Relaxed structures: Sr2BiNbO6

In Sr2BiNbO6, every Sr atom was replaced by Ca or Ba. Each began in the structure of Sr2BiNbO6, and the atoms and the lattice relaxed within its symmetry.

Ca2BiNbO6 (I4/m), held on the lattice of Sr2BiNbO6, relaxed in r2SCAN (VASP):
{"group": "I4/m", "cell": {"a": 5.875, "c": 8.585}, "sites": [["Bi", "2b", 0, 0, 0.5], ["Ca", "4d", 0, 0.5, 0.25], ["Nb", "2a", 0, 0, 0], ["O", "4e", 0, 0, 0.2322], ["O", "8h", 0.144, 0.3103, 0]]}

Ca2BiNbO6 (I4/m), held on the lattice of Sr2BiNbO6, relaxed in PBEsol (VASP):
{"group": "I4/m", "cell": {"a": 5.845, "c": 8.553}, "sites": [["Bi", "2b", 0, 0, 0.5], ["Ca", "4d", 0, 0.5, 0.25], ["Nb", "2a", 0, 0, 0], ["O", "4e", 0, 0, 0.2321], ["O", "8h", 0.1424, 0.3121, 0]]}
